Monoclinic In2Al2PSbAs2 from first principles

In2Al2PSbAs2 was modelled from In2Ga2PAs3 (C2; itself made from InAs by substitution) by replacing 33.3% of the As by Sb in an ordered pattern, then replacing Ga by Al.

PBE: plane-wave DFT (VASP), gave the structure
HSEsol: hybrid DFT (VASP), at the PBE geometry
PET-OMAD-S: machine-learned potential, relaxed for itself

Computing times, on virtual CPUs of a shared server
Method | k-points | One run
PBE (VASP) | 5×5×5 | not given
rSCAN (GPAW) | 5×5×5 | 4.7 min on 6 CPUs
HSEsol (VASP) | 3×3×3 | not given
PET-OMAD-S | n/a | under 1 s on 1 CPU
One run is the wall time to compute the 8-atom cell from scratch, at fixed geometry with those k-points, plus any analysis of its bands, orbitals and charges, which differs between methods.

The formation energy's elemental references include orthorhombic P.

data_In2Al2PSbAs2
_symmetry_space_group_name_H-M 'C2'
_symmetry_Int_Tables_number 5
_cell_length_a 13.306
_cell_length_b 6.02
_cell_length_c 6.023
_cell_angle_alpha 90
_cell_angle_beta 116.21
_cell_angle_gamma 90
loop_
_atom_site_label
_atom_site_fract_x
_atom_site_fract_y
_atom_site_fract_z
P1 0 0.526 0.5
Al1 0.3724 0.233 0.6024
Sb1 0 0.9731 0
As1 0.2501 0.4988 0.2755
In1 0.1263 0.2686 0.8614

Al has 2 As at 2.50, 1 P at 2.40 and 1 Sb at 2.67 Å; In has 2 As at 2.69, 1 P at 2.59 and 1 Sb at 2.82 Å.

Band gap (eV): PBE gives 0.55, HSEsol gives 1.19
Formation energy (eV/atom): PBE gives −0.306, PET-OMAD-S gives −0.264
Volume per atom (Å³): PBE gives 27.05, PET-OMAD-S gives 26.05
Bulk modulus (GPa): PET-OMAD-S gives 59
Harmonic-mean electron mass (m_e): PBE gives 0.053
Harmonic-mean hole mass (m_e): PBE gives 0.11

In PBE the gap is direct; the valence edge is mainly As p and Sb p. The tight-binding model GFN1-xTB has no result, as it failed a test of convergence.

At 0 K, PBE finds no imaginary vibration at the zone centre.